Crystal record: Cs2KRbTe2 (P-4m2)

Cs2KRbTe2 was built from CsRbTe (F-43m) by replacing 50% of the Rb by K in an ordered pattern.

Method
Structure relaxed by r2SCAN in our DFT code. Relaxed separately: the hybrid HSE06 (VASP), PBEsol (our DFT code) and the hybrid HSE03+SOC (our DFT code).

Computing times, on virtual CPUs of a shared Intel Xeon server
Method | k-points | One run
r2SCAN (our DFT code) | 5×5×3 | 85 s on 1 CPU
PBEsol (our DFT code) | 5×5×3 | 55 s on 1 CPU
r2SCAN+rVV10 (our DFT code) | 5×5×3 | 51 s on 1 CPU
HSE06 (VASP) | 3×3×2 | not given
HSE03+SOC (our DFT code) | 3×3×2 | 6.4 min on 2 CPUs
One run is the wall time to compute the 6-atom cell from scratch, at fixed geometry with those k-points, plus any analysis of its bands, orbitals and charges, which differs between methods. Semilocal runs correct the energies, forces and stresses of HSE06 (VASP) and HSE03+SOC (our DFT code) for a coarse k-mesh, and a single run's time leaves them out.

HSE03 is the screened hybrid HSE with about the range that was first printed for it, which is shorter than HSE06's. The HSE06 k-mesh is coarse, which can put its gap about 0.05 eV off.

Properties
Band gap (eV): r2SCAN gives 2.19, HSE06 gives 2.57, PBEsol gives 1.83, HSE03+SOC gives 2.22
Formation energy (eV/atom): r2SCAN gives −1.208, HSE06 gives −1.118, PBEsol gives −0.998
Volume per atom (Å³): r2SCAN gives 55.00, HSE06 gives 54.96, PBEsol gives 52.30, HSE03+SOC gives 55.00
Mean static permittivity: r2SCAN gives 6.1, PBEsol gives 6.4
Bulk modulus (GPa): PBEsol gives 12, HSE03+SOC gives 11
Harmonic-mean electron mass (m_e): r2SCAN gives 0.330, HSE06 gives 0.323, PBEsol gives 0.309, HSE03+SOC gives 0.324
Long-wavelength refractive index: r2SCAN gives 1.81, PBEsol gives 1.90
Shear modulus (GPa): PBEsol gives 5, HSE03+SOC gives 5
Debye temperature from elasticity (K): PBEsol gives 103, HSE03+SOC gives 103
Highest TO phonon at Γ (cm⁻¹): r2SCAN gives 91, PBEsol gives 92, HSE03+SOC gives 91

In r2SCAN the gap is nearly direct; the valence edge is mainly Te p.

Stability
At 0 K, r2SCAN finds no imaginary vibration at the zone centre.

Structure
Tetragonal, P-4m2 (No. 115), with a = 6.157 Å, c = 8.705 Å
K 1d (0, 0, 1/2)
Rb 1b (1/2, 1/2, 0)
Te 2g (1/2, 0, 0.255)
Cs 1a (0, 0, 0), 1c (1/2, 1/2, 1/2)